Computed properties of Cr5Ir (P4/mmm)

The starting structure is a calculated one from the Alexandria database (agm003197034).

We optimised the atoms and lattice with plane-wave r2SCAN in VASP, keeping the symmetry. For comparison we relaxed it with PBEsol (VASP) and the machine-learned potential PET-OMat-S.

Computing times, on virtual CPUs of a shared Intel Xeon server
Method | k-points | One run
r2SCAN (VASP) | 13×13×4 | not given
r2SCAN (GPAW) | 13×13×4 | 7.5 min on 8 CPUs
PBEsol (VASP) | 13×13×4 | not given
MS2 (VASP) | 13×13×4 | not given
PET-OMat-S | n/a | under 1 s on 1 CPU
PBEsol+DMFT (w2dynamics) | 12×12×4 | not given
One run is the wall time to compute the 6-atom cell from scratch, at fixed geometry with those k-points, plus any analysis of its bands, orbitals and charges, which differs between methods. DMFT's k-points and times are for primitive cells, which can have fewer atoms, and one run covers its bands and all the iterations of its loop.

r2SCAN tends to overstate a metal's moments. The density of states is a broadened average over interpolated bands, and can be 20% or more from the value at the Fermi level itself. The spins were started parallel, and another order may lie lower. A review of the runs doubts the density of states, spin moment per atom and formation energy from MS2 (VASP), as the run may have ended in a false, metastable or unconverged electronic or spin state.

Tetragonal, P4/mmm (No. 123), with a = 2.962 Å, c = 9.052 Å
Cr 1a (0, 0, 0), 2g (0, 0, 0.322), 2h (1/2, 1/2, 0.164)
Ir 1d (1/2, 1/2, 1/2)

Formation energy (eV/atom): PBEsol gives 0.017, PET-OMat-S gives 0.016
Spin moment per atom (μB): PBEsol gives 0.11
Volume per atom (Å³): PBEsol gives 11.68, PET-OMat-S gives 12.12
Bulk modulus (GPa): PET-OMat-S gives 213
Density of states at E_F (states/eV per atom): PBEsol gives 1.02

Dynamical mean-field theory (PBEsol+DMFT in w2dynamics; U = 4.5 eV and J = 0.7 eV on Cr d) describes the paramagnet at 600 K. Such results depend on U and J. The paramagnet is a Fermi liquid. It has a mass enhancement of 1.7 and unscreened d moments of up to 1.0 μB.

At 0 K, PET-OMat-S finds no imaginary vibration in a supercell of 24 atoms.